Relaxed structures: ScVCr2O6

One point defect at a time was put into ScVCr2O6: Cr-on-Sc antisite; Sc-on-Cr antisite (site 2 of 2). The perfect cell has 40 atoms. Its lattice was held, and the atoms relaxed.

ScVCr2O6 (R3), spin-polarized, relaxed in HSE06:
{"group": "R3", "cell": {"a": 5.077, "c": 13.71}, "sites": [["Cr", "3a", 0, 0, 0.2046], ["Cr", "3a", 0, 0, 0.7086], ["O", "9b", 0.0326, 0.3542, 0.7783], ["O", "9b", 0.0487, 0.6879, 0.2758], ["Sc", "3a", 0, 0, 0], ["V", "3a", 0, 0, 0.5068]]}

ScVCr2O6 (R3), spin-polarized, relaxed in PBEsol:
{"group": "R3", "cell": {"a": 5.004, "c": 13.757}, "sites": [["Cr", "3a", 0, 0, 0.2028], ["Cr", "3a", 0, 0, 0.706], ["O", "9b", 0.0218, 0.3489, 0.7782], ["O", "9b", 0.0443, 0.6874, 0.2748], ["Sc", "3a", 0, 0, 0.0032], ["V", "3a", 0, 0, 0.5115]]}

A neutral Cr-on-Sc antisite in ScVCr2O6 (R3), 40-atom cell, spin-polarized, relaxed in HSE06:
{"group": "R3", "cell": {"a": 10.154, "c": 13.71}, "sites": [["Cr", "3a", 0, 0, 0.2914], ["Cr", "3a", 0, 0, 0.7966], ["Cr", "3a", 0, 0, 0.9895], ["Cr", "9b", 0.0026, 0.5019, 0.7941], ["Cr", "9b", 0.1692, 0.8307, 0.6261], ["O", "9b", 0.0149, 0.3382, 0.2211], ["O", "9b", 0.0158, 0.8379, 0.2223], ["O", "9b", 0.0242, 0.6819, 0.7256], ["O", "9b", 0.0256, 0.1833, 0.7253], ["O", "9b", 0.1512, 0.1481, 0.8917], ["O", "9b", 0.1539, 0.0112, 0.3903], ["O", "9b", 0.1595, 0.6763, 0.2221], ["O", "9b", 0.1641, 0.4865, 0.7225], ["Sc", "9b", 0.1666, 0.8323, 0.3327], ["V", "3a", 0, 0, 0.4936], ["V", "9b", 0.166, 0.3373, 0.8263]]}

A neutral Cr-on-Sc antisite in ScVCr2O6 (R3), 40-atom cell, spin-polarized, relaxed in PBEsol:
{"group": "R3", "cell": {"a": 10.008, "c": 13.757}, "sites": [["Cr", "3a", 0, 0, 0.2965], ["Cr", "3a", 0, 0, 0.7981], ["Cr", "3a", 0, 0, 0.9826], ["Cr", "9b", 0.004, 0.5005, 0.7969], ["Cr", "9b", 0.1692, 0.8282, 0.6282], ["O", "9b", 0.0028, 0.8455, 0.889], ["O", "9b", 0.0104, 0.3362, 0.2229], ["O", "9b", 0.0112, 0.8374, 0.2232], ["O", "9b", 0.0223, 0.677, 0.7256], ["O", "9b", 0.0254, 0.183, 0.726], ["O", "9b", 0.1558, 0.0099, 0.3932], ["O", "9b", 0.1616, 0.6734, 0.2223], ["O", "9b", 0.1678, 0.4932, 0.7226], ["Sc", "9b", 0.1671, 0.8317, 0.3309], ["V", "3a", 0, 0, 0.49], ["V", "9b", 0.1683, 0.3434, 0.8204]]}

A neutral Cr-on-Sc antisite in ScVCr2O6 (R3), 40-atom cell, spin-polarized, relaxed in r2SCAN:
{"group": "R3", "cell": {"a": 10.145, "c": 13.732}, "sites": [["Cr", "3a", 0, 0, 0.2912], ["Cr", "3a", 0, 0, 0.7978], ["Cr", "3a", 0, 0, 0.9889], ["Cr", "9b", 0.0023, 0.5016, 0.7939], ["Cr", "9b", 0.1696, 0.3398, 0.6267], ["O", "9b", 0.0137, 0.3374, 0.2211], ["O", "9b", 0.0141, 0.8364, 0.2219], ["O", "9b", 0.024, 0.6816, 0.7261], ["O", "9b", 0.0252, 0.183, 0.7259], ["O", "9b", 0.1521, 0.1494, 0.8918], ["O", "9b", 0.1538, 0.0105, 0.3904], ["O", "9b", 0.1598, 0.675, 0.2224], ["O", "9b", 0.1633, 0.4883, 0.722], ["Sc", "9b", 0.1662, 0.8313, 0.3325], ["V", "3a", 0, 0, 0.494], ["V", "9b", 0.1641, 0.3378, 0.8249]]}

A neutral Sc-on-Cr antisite (site 2 of 2) in ScVCr2O6 (R3), 40-atom cell, spin-polarized, relaxed in HSE06:
{"group": "R3", "cell": {"a": 10.154, "c": 13.71}, "sites": [["Cr", "3a", 0, 0, 0.7964], ["Cr", "9b", 0.167, 0.3342, 0.6249], ["Cr", "9b", 0.1678, 0.3363, 0.1287], ["O", "9b", 0.0144, 0.3378, 0.2219], ["O", "9b", 0.0172, 0.8302, 0.2206], ["O", "9b", 0.0243, 0.6809, 0.7241], ["O", "9b", 0.0261, 0.1798, 0.7241], ["O", "9b", 0.154, 0.0065, 0.3928], ["O", "9b", 0.1562, 0.4768, 0.7249], ["O", "9b", 0.1564, 0.1485, 0.8888], ["O", "9b", 0.1621, 0.6762, 0.2224], ["Sc", "3a", 0, 0, 0.2828], ["Sc", "3a", 0, 0, 0.9998], ["Sc", "9b", 0.1688, 0.8308, 0.3341], ["V", "3a", 0, 0, 0.4926], ["V", "9b", 0.0028, 0.5009, 0.4925]]}

A neutral Sc-on-Cr antisite (site 2 of 2) in ScVCr2O6 (R3), 40-atom cell, spin-polarized, relaxed in PBEsol:
{"group": "R3", "cell": {"a": 10.008, "c": 13.757}, "sites": [["Cr", "3a", 0, 0, 0.7996], ["Cr", "9b", 0.1673, 0.3349, 0.6281], ["Cr", "9b", 0.1679, 0.3388, 0.1303], ["O", "9b", 0.0104, 0.3364, 0.2225], ["O", "9b", 0.0129, 0.8256, 0.2199], ["O", "9b", 0.0217, 0.6776, 0.7253], ["O", "9b", 0.0243, 0.1771, 0.7253], ["O", "9b", 0.1537, 0.0042, 0.3928], ["O", "9b", 0.1555, 0.4782, 0.7263], ["O", "9b", 0.1592, 0.154, 0.8895], ["O", "9b", 0.1645, 0.6719, 0.2222], ["Sc", "3a", 0, 0, 0.283], ["Sc", "3a", 0, 0, 0.9977], ["Sc", "9b", 0.1695, 0.8292, 0.331], ["V", "3a", 0, 0, 0.4888], ["V", "9b", 0.0039, 0.5009, 0.4876]]}

A neutral Sc-on-Cr antisite (site 2 of 2) in ScVCr2O6 (R3), 40-atom cell, spin-polarized, relaxed in r2SCAN:
{"group": "R3", "cell": {"a": 10.145, "c": 13.732}, "sites": [["Cr", "3a", 0, 0, 0.7987], ["Cr", "9b", 0.1674, 0.336, 0.6256], ["Cr", "9b", 0.1686, 0.3372, 0.1282], ["O", "9b", 0.0134, 0.3367, 0.222], ["O", "9b", 0.014, 0.8274, 0.2197], ["O", "9b", 0.0234, 0.6802, 0.7246], ["O", "9b", 0.0263, 0.1797, 0.7253], ["O", "9b", 0.1536, 0.0053, 0.3925], ["O", "9b", 0.154, 0.4782, 0.7242], ["O", "9b", 0.1569, 0.1484, 0.8898], ["O", "9b", 0.1624, 0.6747, 0.2227], ["Sc", "3a", 0, 0, 0.2826], ["Sc", "3a", 0, 0, 0.9998], ["Sc", "9b", 0.1688, 0.8293, 0.3337], ["V", "3a", 0, 0, 0.4927], ["V", "9b", 0.0024, 0.4977, 0.4907]]}
